Relaxed structures: Te4As3PI4

A uniaxial stress strained Te4As3PI4 along [1-100]. Positive strain is tensile. The atoms and the rest of the lattice relaxed, so that the only stress is the imposed one.

Te4As3PI4 (P3m1), relaxed in LDA (VASP):
{"group": "P3m1", "cell": {"a": 7.943, "c": 6.436}, "sites": [["As", "3d", 0.0024, 0.5012, 0.9986], ["I", "1c", "2/3", "1/3", 0.6945], ["I", "3d", 0.1644, 0.3289, 0.7087], ["P", "1a", 0, 0, 0.0146], ["Te", "1b", "1/3", "2/3", 0.2409], ["Te", "3d", 0.3236, 0.1618, 0.2388]]}

Te4As3PI4 (P3m1), +0.8% uniaxial strain along [1-100], relaxed in r2SCAN+D3(BJ) (our DFT code):
{"group": "Cm", "cell": {"a": 14.026, "b": 8.016, "c": 6.724, "beta": 90.31}, "sites": [["As", "2a", 0.4981, 0, 0.0031], ["As", "4b", 0.2515, 0.2472, 0.0038], ["I", "2a", 0.1662, 0, 0.2816], ["I", "2a", 0.1663, 0.5, 0.2973], ["I", "4b", 0.4167, 0.2512, 0.2819], ["P", "2a", 0.0002, 0, 0.9745], ["Te", "2a", 0.333, 0, 0.7733], ["Te", "2a", 0.3383, 0.5, 0.7702], ["Te", "4b", 0.0807, 0.2431, 0.7702]]}

Te4As3PI4 (P3m1), +0.8% uniaxial strain along [1-100], relaxed in rVV10 (our DFT code):
{"group": "Cm", "cell": {"a": 14.329, "b": 8.19, "c": 6.641, "beta": 90.32}, "sites": [["As", "2a", 0.4982, 0, 0.0005], ["As", "4b", 0.2514, 0.2472, 0.001], ["I", "2a", 0.166, 0, 0.2928], ["I", "2a", 0.1665, 0.5, 0.3089], ["I", "4b", 0.4169, 0.2513, 0.2929], ["P", "2a", 0.0002, 0, 0.972], ["Te", "2a", 0.3331, 0, 0.7637], ["Te", "2a", 0.338, 0.5, 0.762], ["Te", "4b", 0.0807, 0.243, 0.7619]]}

Te4As3PI4 (P3m1), +0.8% uniaxial strain along [1-100], relaxed in LDA (VASP):
{"group": "Cm", "cell": {"a": 13.866, "b": 7.927, "c": 6.418, "beta": 90.28}, "sites": [["As", "2a", 0.4988, 0, 0.0014], ["As", "4b", 0.2508, 0.2483, 0.0013], ["I", "2a", 0.1645, 0, 0.2912], ["I", "2a", 0.1666, 0.5, 0.3056], ["I", "4b", 0.4177, 0.2534, 0.2914], ["P", "2a", 0.0002, 0, 0.9853], ["Te", "2a", 0.3332, 0, 0.759], ["Te", "2a", 0.3383, 0.5, 0.7612], ["Te", "4b", 0.0808, 0.2428, 0.7613]]}

Te4As3PI4 (P3m1), +1.6% uniaxial strain along [1-100], relaxed in r2SCAN+D3(BJ) (our DFT code):
{"group": "Cm", "cell": {"a": 14.137, "b": 8.0, "c": 6.71, "beta": 90.62}, "sites": [["As", "2a", 0.4983, 0, 0.0022], ["As", "4b", 0.2521, 0.2472, 0.0041], ["I", "2a", 0.166, 0.5, 0.297], ["I", "2a", 0.1665, 0, 0.2817], ["I", "4b", 0.4163, 0.2512, 0.282], ["P", "2a", 0.0004, 0, 0.9742], ["Te", "2a", 0.3328, 0, 0.7733], ["Te", "2a", 0.3384, 0.5, 0.7706], ["Te", "4b", 0.0804, 0.243, 0.7702]]}

Te4As3PI4 (P3m1), +1.6% uniaxial strain along [1-100], relaxed in rVV10 (our DFT code):
{"group": "Cm", "cell": {"a": 14.442, "b": 8.173, "c": 6.625, "beta": 90.6}, "sites": [["As", "2a", 0.4984, 0, 0], ["As", "4b", 0.2519, 0.2473, 0.0011], ["I", "2a", 0.1661, 0, 0.2928], ["I", "2a", 0.1663, 0.5, 0.309], ["I", "4b", 0.4165, 0.2513, 0.2931], ["P", "2a", 0.0005, 0, 0.9717], ["Te", "2a", 0.333, 0, 0.7637], ["Te", "2a", 0.3381, 0.5, 0.7621], ["Te", "4b", 0.0805, 0.2431, 0.7619]]}

Te4As3PI4 (P3m1), +1.6% uniaxial strain along [1-100], relaxed in LDA (VASP):
{"group": "Cm", "cell": {"a": 13.976, "b": 7.911, "c": 6.401, "beta": 90.57}, "sites": [["As", "2a", 0.4988, 0, 0.0012], ["As", "4b", 0.251, 0.2484, 0.0013], ["I", "2a", 0.1645, 0, 0.2911], ["I", "2a", 0.1664, 0.5, 0.3056], ["I", "4b", 0.4175, 0.2533, 0.2915], ["P", "2a", 0.0003, 0, 0.9851], ["Te", "2a", 0.333, 0, 0.759], ["Te", "2a", 0.3383, 0.5, 0.7613], ["Te", "4b", 0.0807, 0.2429, 0.7614]]}

Te4As3PI4 (P3m1), +2.4% uniaxial strain along [1-100], relaxed in r2SCAN+D3(BJ) (our DFT code):
{"group": "Cm", "cell": {"a": 14.248, "b": 7.984, "c": 6.695, "beta": 90.87}, "sites": [["As", "2a", 0.4987, 0, 0.0014], ["As", "4b", 0.2529, 0.2472, 0.0046], ["I", "2a", 0.1657, 0.5, 0.2971], ["I", "2a", 0.1667, 0, 0.2817], ["I", "4b", 0.4155, 0.2513, 0.2821], ["P", "2a", 0.0006, 0, 0.9734], ["Te", "2a", 0.3329, 0, 0.7735], ["Te", "2a", 0.3387, 0.5, 0.7708], ["Te", "4b", 0.08, 0.2432, 0.7701]]}

Te4As3PI4 (P3m1), +2.4% uniaxial strain along [1-100], relaxed in rVV10 (our DFT code):
{"group": "Cm", "cell": {"a": 14.556, "b": 8.157, "c": 6.603, "beta": 90.91}, "sites": [["As", "2a", 0.4986, 0, 0.9991], ["As", "4b", 0.2525, 0.2474, 0.0014], ["I", "2a", 0.166, 0.5, 0.3094], ["I", "2a", 0.1663, 0, 0.2931], ["I", "4b", 0.4161, 0.2514, 0.2935], ["P", "2a", 0.0007, 0, 0.9714], ["Te", "2a", 0.3327, 0, 0.7635], ["Te", "2a", 0.3381, 0.5, 0.7621], ["Te", "4b", 0.0801, 0.2431, 0.7616]]}

Te4As3PI4 (P3m1), +2.4% uniaxial strain along [1-100], relaxed in LDA (VASP):
{"group": "Cm", "cell": {"a": 14.085, "b": 7.898, "c": 6.383, "beta": 90.79}, "sites": [["As", "2a", 0.4989, 0, 0.0012], ["As", "4b", 0.2513, 0.2484, 0.001], ["I", "2a", 0.1645, 0, 0.291], ["I", "2a", 0.1662, 0.5, 0.3057], ["I", "4b", 0.4173, 0.2533, 0.2918], ["P", "2a", 0.0005, 0, 0.9848], ["Te", "2a", 0.333, 0, 0.7591], ["Te", "2a", 0.3386, 0.5, 0.7612], ["Te", "4b", 0.0806, 0.2429, 0.7614]]}

Te4As3PI4 (P3m1), +2.4% uniaxial strain along [1-100], other dimensions held, relaxed in r2SCAN+D3(BJ) (our DFT code):
{"group": "Cm", "cell": {"a": 14.25, "b": 8.034, "c": 6.74, "beta": 90.0}, "sites": [["As", "2a", 0.4983, 0, 0.9984], ["As", "4b", 0.2526, 0.247, 0.9951], ["I", "2a", 0.1646, 0.5, 0.7054], ["I", "2a", 0.1656, 0, 0.7201], ["I", "4b", 0.4144, 0.2509, 0.7202], ["P", "2a", 0.0006, 0, 0.0268], ["Te", "2a", 0.3342, 0, 0.2244], ["Te", "2a", 0.34, 0.5, 0.227], ["Te", "4b", 0.0814, 0.2428, 0.228]]}

Te4As3PI4 (P3m1), +2.4% uniaxial strain along [1-100], other dimensions held, relaxed in rVV10 (our DFT code):
{"group": "Cm", "cell": {"a": 14.558, "b": 8.208, "c": 6.656, "beta": 90.0}, "sites": [["As", "2a", 0.4982, 0, 0.0004], ["As", "4b", 0.2521, 0.2472, 0.9983], ["I", "2a", 0.165, 0.5, 0.6933], ["I", "2a", 0.1654, 0, 0.7091], ["I", "4b", 0.415, 0.2511, 0.709], ["P", "2a", 0.0006, 0, 0.0288], ["Te", "2a", 0.3341, 0, 0.234], ["Te", "2a", 0.3396, 0.5, 0.2357], ["Te", "4b", 0.0815, 0.2429, 0.2363]]}

Te4As3PI4 (P3m1), +2.4% uniaxial strain along [1-100], other dimensions held, relaxed in LDA (VASP):
{"group": "Cm", "cell": {"a": 14.087, "b": 7.943, "c": 6.435, "beta": 90.0}, "sites": [["As", "2a", 0.4987, 0, 0.9988], ["As", "4b", 0.2511, 0.2483, 0.9985], ["I", "2a", 0.1636, 0, 0.7113], ["I", "2a", 0.1652, 0.5, 0.6976], ["I", "4b", 0.4162, 0.2531, 0.7109], ["P", "2a", 0.0004, 0, 0.0149], ["Te", "2a", 0.3343, 0, 0.2384], ["Te", "2a", 0.3398, 0.5, 0.2361], ["Te", "4b", 0.0817, 0.2427, 0.2362]]}
